Relaxed structures: TiMoSeTe3

A uniaxial stress strained TiMoSeTe3 along [11-20]. Positive strain is tensile. The atoms and the rest of the lattice relaxed, so that the only stress is the imposed one.

TiMoSeTe3 (P3m1), -1.5% uniaxial strain along [11-20], relaxed in rev-vdW-DF2 (Quantum ESPRESSO):
{"group": "Cm", "cell": {"a": 6.195, "b": 3.491, "c": 13.809, "beta": 90.02}, "sites": [["Mo", "2a", 0.3334, 0, 0.2606], ["Se", "2a", 0.1652, 0.5, 0.3748], ["Te", "2a", 0.1648, 0.5, 0.1273], ["Te", "2a", 0.3368, 0, 0.8802], ["Te", "2a", 0.3371, 0, 0.6113], ["Ti", "2a", 0.1626, 0.5, 0.7457]]}

TiMoSeTe3 (P3m1), -3% uniaxial strain along [11-20], relaxed in rev-vdW-DF2 (Quantum ESPRESSO):
{"group": "Cm", "cell": {"a": 6.23, "b": 3.438, "c": 13.869, "beta": 90.0}, "sites": [["Mo", "2a", 0.333, 0, 0.7393], ["Se", "2a", 0.1634, 0.5, 0.6251], ["Te", "2a", 0.1632, 0.5, 0.8724], ["Te", "2a", 0.3393, 0, 0.1197], ["Te", "2a", 0.3397, 0, 0.389], ["Ti", "2a", 0.1615, 0.5, 0.2545]]}

TiMoSeTe3 (P3m1), -4.5% uniaxial strain along [11-20], relaxed in rev-vdW-DF2 (Quantum ESPRESSO):
{"group": "Cm", "cell": {"a": 6.258, "b": 3.385, "c": 13.909, "beta": 90.0}, "sites": [["Mo", "2a", 0.333, 0, 0.7393], ["Se", "2a", 0.1622, 0.5, 0.6251], ["Te", "2a", 0.1619, 0.5, 0.8725], ["Te", "2a", 0.341, 0, 0.1193], ["Te", "2a", 0.3414, 0, 0.3894], ["Ti", "2a", 0.1606, 0.5, 0.2544]]}

TiMoSeTe3 (P3m1), -4.5% uniaxial strain along [11-20], other dimensions held, relaxed in rev-vdW-DF2 (Quantum ESPRESSO):
{"group": "Cm", "cell": {"a": 6.139, "b": 3.385, "c": 13.758, "beta": 90.0}, "sites": [["Mo", "2a", 0.3332, 0, 0.7391], ["Se", "2a", 0.1634, 0.5, 0.6231], ["Te", "2a", 0.1632, 0.5, 0.8746], ["Te", "2a", 0.3393, 0, 0.1173], ["Te", "2a", 0.3399, 0, 0.3915], ["Ti", "2a", 0.161, 0.5, 0.2544]]}
